Relaxed structures: LiYCu4

One point defect at a time was put into LiYCu4: Cu vacancy; Y vacancy; O interstitial. The perfect cell has 24 atoms. Its lattice was held, and the atoms relaxed.

A neutral Cu vacancy in LiYCu4 (F-43m), 24-atom cell, relaxed in PBEsol (VASP):
{"group": "R3m", "cell": {"a": 9.966, "c": 12.205}, "sites": [["Cu", "9b", 0.0831, 0.1661, 0.7962], ["Cu", "9b", 0.1627, 0.0814, 0.4562], ["Cu", "9b", 0.1676, 0.3353, 0.9578], ["Cu", "18c", 0.0821, 0.4129, 0.7921], ["Li", "3a", 0, 0, 0.2518], ["Li", "9b", 0.1698, 0.3396, 0.5807], ["Y", "3a", 0, 0, 0.0042], ["Y", "9b", 0.1702, 0.3404, 0.3317]]}

A neutral Y vacancy in LiYCu4 (F-43m), 24-atom cell, relaxed in PBEsol (VASP):
{"group": "P-43m", "cell": {"a": 7.047}, "sites": [["Cu", "4e", 0.3764, 0.3764, 0.3764], ["Cu", "12i", 0.125, 0.125, 0.3774], ["Li", "4e", 0.218, 0.218, 0.782], ["Y", "3c", 0, 0.5, 0.5]]}

A neutral O interstitial in LiYCu4 (F-43m), 24-atom cell, relaxed in PBEsol (VASP):
25
Lattice="0 7.0468 0 0 0 7.0468 7.0468 0 0" pbc="T T T"
Y 3.528 3.421 0.061
Cu 2.622 0.815 0.815
Cu 4.387 6.123 0.836
Cu 0.88 2.579 0.904
Cu 6.199 4.282 0.976
Li 5.388 1.742 1.742
Li 1.763 5.265 1.742
Cu 6.199 6.247 2.506
Cu 0.88 0.904 2.579
Cu 4.388 4.406 2.646
Cu 2.622 2.667 2.667
Y 3.528 0.061 3.421
Y 7.003 3.691 3.691
Cu 1.043 6.296 4.233
Cu 6.199 0.976 4.282
Cu 4.388 2.646 4.406
Cu 2.701 4.391 4.391
Li 1.763 1.742 5.265
Li 4.974 5.265 5.265
O 6.723 5.265 5.265
Cu 4.387 0.836 6.123
Cu 2.701 6.137 6.137
Cu 6.199 2.506 6.247
Cu 1.043 4.233 6.296
Y 7.003 6.838 6.838
